Relaxed structures: GaAl2N3

Shear strain was applied to GaAl2N3 between [11-20] and [1-100]. The strain is the decrease of the right angle between them, in hundredths of a radian. Indices refer to the conventional cell of the ordered crystal (P3m1). On the cubic axes of the simpler crystal in which Al and Ga aren't told apart, [11-20] is of the type <110> and [1-100] is of the type <211>. Only the atoms relaxed in the strained cells.

GaAl2N3 (P3m1), relaxed in r2SCAN (GPAW):
{"group": "P3m1", "cell": {"a": 3.134, "c": 7.682}, "sites": [["Al", "1b", "1/3", "2/3", 0.3362], ["Al", "1c", "2/3", "1/3", 0.6634], ["Ga", "1a", 0, 0, 0.0008], ["N", "1a", 0, 0, 0.2582], ["N", "1b", "1/3", "2/3", 0.5832], ["N", "1c", "2/3", "1/3", 0.9083]]}

GaAl2N3 (P3m1), +1.5% shear strain between [11-20] and [1-100], relaxed in PBEsol (VASP):
6
Lattice="1.5823 2.7172 0 1.5417 -2.6938 0 0 0 -7.6501" pbc="T T T"
N 1.566 0.914 -6.967
Al 1.573 0.913 -5.08
N 1.552 -0.89 -4.463
Al 1.557 -0.89 -2.565
N 3.118 0.024 -1.958
Ga 0.006 0 -0.003

GaAl2N3 (P3m1), +1.5% shear strain between [11-20] and [1-100], relaxed in PBE (GPAW):
6
Lattice="1.6026 2.752 0 1.5615 -2.7283 0 0 0 -7.7563" pbc="T T T"
N 1.586 0.925 -7.039
Al 1.593 0.925 -5.142
N 1.572 -0.901 -4.524
Al 1.577 -0.902 -2.611
N 3.158 0.024 -2.008
Ga 0.006 0 -0.006

GaAl2N3 (P3m1), +1.5% shear strain between [11-20] and [1-100], relaxed in r2SCAN (GPAW):
6
Lattice="1.5876 2.7262 0 1.5468 -2.7027 0 0 0 -7.6824" pbc="T T T"
N 1.571 0.917 -6.978
Al 1.578 0.916 -5.096
N 1.557 -0.893 -4.48
Al 1.562 -0.893 -2.583
N 3.129 0.024 -1.983
Ga 0.006 0 -0.006

GaAl2N3 (P3m1), +3% shear strain between [11-20] and [1-100], relaxed in PBEsol (VASP):
6
Lattice="1.6026 2.7289 0 1.5214 -2.682 0 0 0 -7.6501" pbc="T T T"
N 1.569 0.925 -6.967
Al 1.584 0.925 -5.08
N 1.542 -0.878 -4.463
Al 1.553 -0.879 -2.565
N 3.113 0.047 -1.958
Ga 0.011 0 -0.003

GaAl2N3 (P3m1), +3% shear strain between [11-20] and [1-100], relaxed in PBE (GPAW):
6
Lattice="1.6231 2.7639 0 1.5409 -2.7164 0 0 0 -7.7563" pbc="T T T"
N 1.59 0.937 -7.039
Al 1.603 0.937 -5.142
N 1.562 -0.889 -4.524
Al 1.571 -0.89 -2.611
N 3.153 0.048 -2.008
Ga 0.013 0 -0.006

GaAl2N3 (P3m1), +3% shear strain between [11-20] and [1-100], relaxed in r2SCAN (GPAW):
6
Lattice="1.6079 2.738 0 1.5265 -2.6909 0 0 0 -7.6824" pbc="T T T"
N 1.574 0.929 -6.978
Al 1.588 0.928 -5.096
N 1.548 -0.881 -4.48
Al 1.557 -0.882 -2.583
N 3.124 0.047 -1.983
Ga 0.013 0 -0.007

GaAl2N3 (P3m1), +4.5% shear strain between [11-20] and [1-100], relaxed in PBEsol (VASP):
6
Lattice="1.6229 2.7406 0 1.5011 -2.6703 0 0 0 -7.6501" pbc="T T T"
N 1.573 0.937 -6.967
Al 1.595 0.936 -5.08
N 1.532 -0.866 -4.463
Al 1.548 -0.867 -2.565
N 3.108 0.071 -1.958
Ga 0.017 0 -0.003

GaAl2N3 (P3m1), +4.5% shear strain between [11-20] and [1-100], relaxed in PBE (GPAW):
6
Lattice="1.6437 2.7757 0 1.5204 -2.7045 0 0 0 -7.7563" pbc="T T T"
N 1.593 0.949 -7.039
Al 1.614 0.948 -5.142
N 1.552 -0.877 -4.523
Al 1.566 -0.878 -2.611
N 3.147 0.072 -2.008
Ga 0.019 0 -0.006

GaAl2N3 (P3m1), +4.5% shear strain between [11-20] and [1-100], relaxed in r2SCAN (GPAW):
6
Lattice="1.6283 2.7497 0 1.5061 -2.6792 0 0 0 -7.6824" pbc="T T T"
N 1.578 0.941 -6.978
Al 1.598 0.939 -5.096
N 1.538 -0.869 -4.48
Al 1.552 -0.87 -2.583
N 3.118 0.071 -1.983
Ga 0.019 0 -0.007
